Relaxed structures: Al2NP

One point defect at a time was put into strained Al2NP: P vacancy; N interstitial; Li interstitial. The perfect cell has 28 atoms. Its lattice was held, and the atoms relaxed.

Al2NP (R3m), under +0.75% of biaxial strain in the (0001) plane (on the ordered crystal's own axes), relaxed in PBE (VASP):
{"group": "R3m", "cell": {"a": 3.507, "c": 17.42}, "sites": [["Al", "3a", 0, 0, 0.118], ["Al", "3a", 0, 0, 0.5907], ["N", "3a", 0, 0, 0.2276], ["P", "3a", 0, 0, 0.7259]]}

A neutral P vacancy in Al2NP (R3m), under +0.75% of biaxial strain in the (0001) plane (on the ordered crystal's own axes), 28-atom cell, spin-polarized, relaxed in PBE (VASP):
{"group": "R3", "cell": {"a": 9.28, "c": 17.42}, "sites": [["Al", "3a", 0, 0, 0.4093], ["Al", "3a", 0, 0, 0.8809], ["Al", "9b", 0.0477, 0.8083, 0.0735], ["Al", "9b", 0.06, 0.8159, 0.5489], ["Al", "9b", 0.1396, 0.4275, 0.4089], ["Al", "9b", 0.1743, 0.4705, 0.8795], ["N", "3a", 0, 0, 0.771], ["N", "9b", 0.0513, 0.8116, 0.4389], ["N", "9b", 0.1458, 0.4315, 0.7698], ["P", "9b", 0.0641, 0.8124, 0.9376], ["P", "9b", 0.1429, 0.413, 0.2723]]}

A neutral N interstitial in Al2NP (R3m), under +0.75% of biaxial strain in the (0001) plane (on the ordered crystal's own axes), 28-atom cell, spin-polarized, relaxed in PBE (VASP):
29
Lattice="5.2611 1.0125 -5.8065 -3.5074 4.05 -5.8065 1.7537 5.0625 5.8065" pbc="T T T"
N 1.812 5.436 -9.515
P 1.771 3.287 -6.671
P 0.185 6.422 -6.626
P 3.582 6.52 -6.61
Al 5.098 1.299 -5.606
Al 0.023 4.387 -5.608
Al 3.441 4.432 -5.608
Al 1.862 7.596 -5.548
N 3.119 4.19 -3.808
N 0.004 4.473 -3.697
N 1.895 7.438 -3.668
N 1.789 1.351 -3.642
Al 3.471 2.416 -3.172
Al 0.141 2.548 -3.165
Al -1.717 5.448 -3.188
Al 1.764 5.391 -3.213
Al 0.221 8.438 -3.198
Al 3.63 8.486 -3.185
P 4.615 4.994 -1.789
P -0.06 8.547 -0.878
P -0.03 2.364 -0.792
P 1.901 5.371 -0.832
N 5.255 5.402 -0.135
Al 1.864 3.304 0.141
Al 0.163 6.527 0.124
Al 3.68 6.368 0.281
N 2.059 3.439 2.029
N 0.269 6.656 2.017
Al 0.803 4.853 2.51

A neutral Li interstitial in Al2NP (R3m), under +0.75% of biaxial strain in the (0001) plane (on the ordered crystal's own axes), 28-atom cell, relaxed in PBE (VASP):
{"group": "R3", "cell": {"a": 9.28, "c": 17.42}, "sites": [["Al", "3a", 0, 0, 0.1116], ["Al", "3a", 0, 0, 0.5793], ["Al", "9b", 0.0469, 0.8091, 0.7764], ["Al", "9b", 0.047, 0.8077, 0.2498], ["Al", "9b", 0.1315, 0.414, 0.1129], ["Al", "9b", 0.1494, 0.4309, 0.5814], ["Li", "3a", 0, 0, 0.359], ["N", "3a", 0, 0, 0.4702], ["N", "9b", 0.0467, 0.812, 0.1404], ["N", "9b", 0.1427, 0.4315, 0.4725], ["P", "3a", 0, 0, 0.9762], ["P", "9b", 0.0476, 0.8115, 0.6409], ["P", "9b", 0.1365, 0.4213, 0.9752]]}
